Relaxed structures: ZrSe3

Biaxial strain was applied to ZrSe3 in the (010) plane. Positive strain is tensile. The atoms and the rest of the lattice relaxed, so that the only stress is the imposed one.

ZrSe3 (Cmcm), unstable to distortion according to a learned potential, relaxed in r2SCAN+D3(BJ) (VASP):
{"group": "Cmcm", "cell": {"a": 5.426, "b": 19.088, "c": 3.759}, "sites": [["Se", "4c", 0, 0.2768, 0.25], ["Se", "8g", 0.2163, 0.0876, 0.25], ["Zr", "4c", 0, 0.1729, 0.75]]}

ZrSe3 (Cmcm), unstable to distortion according to a learned potential, relaxed in rev-vdW-DF2 (VASP):
{"group": "Cmcm", "cell": {"a": 5.416, "b": 19.019, "c": 3.745}, "sites": [["Se", "4c", 0, 0.2775, 0.25], ["Se", "8g", 0.2223, 0.0866, 0.25], ["Zr", "4c", 0, 0.1717, 0.75]]}

ZrSe3 (Cmcm), -1% biaxial strain in the (010) plane, relaxed in r2SCAN+D3(BJ) (VASP):
{"group": "Cmcm", "cell": {"a": 5.372, "b": 19.18, "c": 3.722}, "sites": [["Se", "4c", 0, 0.2767, 0.25], ["Se", "8g", 0.2186, 0.0873, 0.25], ["Zr", "4c", 0, 0.1726, 0.75]]}

ZrSe3 (Cmcm), -1% biaxial strain in the (010) plane, relaxed in rev-vdW-DF2 (VASP):
{"group": "Cmcm", "cell": {"a": 5.361, "b": 19.069, "c": 3.707}, "sites": [["Se", "4c", 0, 0.2774, 0.25], ["Se", "8g", 0.2266, 0.0858, 0.25], ["Zr", "4c", 0, 0.1705, 0.75]]}

ZrSe3 (Cmcm), -2% biaxial strain in the (010) plane, relaxed in r2SCAN+D3(BJ) (VASP):
{"group": "Cmcm", "cell": {"a": 5.318, "b": 19.269, "c": 3.684}, "sites": [["Se", "4c", 0, 0.2765, 0.25], ["Se", "8g", 0.221, 0.0869, 0.25], ["Zr", "4c", 0, 0.1723, 0.75]]}

ZrSe3 (Cmcm), -2% biaxial strain in the (010) plane, relaxed in rev-vdW-DF2 (VASP):
{"group": "Cmcm", "cell": {"a": 5.307, "b": 19.088, "c": 3.67}, "sites": [["Se", "4c", 0, 0.2774, 0.25], ["Se", "8g", 0.2311, 0.0848, 0.25], ["Zr", "4c", 0, 0.1694, 0.75]]}

ZrSe3 (Cmcm), -3% biaxial strain in the (010) plane, relaxed in r2SCAN+D3(BJ) (VASP):
{"group": "Cmcm", "cell": {"a": 5.264, "b": 19.34, "c": 3.647}, "sites": [["Se", "4c", 0, 0.2765, 0.75], ["Se", "8g", 0.2238, 0.0863, 0.75], ["Zr", "4c", 0, 0.1718, 0.25]]}

ZrSe3 (Cmcm), -3% biaxial strain in the (010) plane, relaxed in rev-vdW-DF2 (VASP):
{"group": "Cmcm", "cell": {"a": 5.253, "b": 18.994, "c": 3.632}, "sites": [["Se", "4c", 0, 0.2773, 0.25], ["Se", "8g", 0.2403, 0.0833, 0.25], ["Zr", "4c", 0, 0.1671, 0.75]]}

ZrSe3 (Cmcm), -3% biaxial strain in the (010) plane, other dimensions held, relaxed in r2SCAN+D3(BJ) (VASP):
{"group": "Cmcm", "cell": {"a": 5.264, "b": 19.09, "c": 3.647}, "sites": [["Se", "4c", 0, 0.277, 0.75], ["Se", "8g", 0.2242, 0.0848, 0.75], ["Zr", "4c", 0, 0.171, 0.25]]}

ZrSe3 (Cmcm), -3% biaxial strain in the (010) plane, other dimensions held, relaxed in rev-vdW-DF2 (VASP):
{"group": "Cmcm", "cell": {"a": 5.253, "b": 19.018, "c": 3.632}, "sites": [["Se", "4c", 0, 0.2773, 0.25], ["Se", "8g", 0.24, 0.0835, 0.25], ["Zr", "4c", 0, 0.1672, 0.75]]}
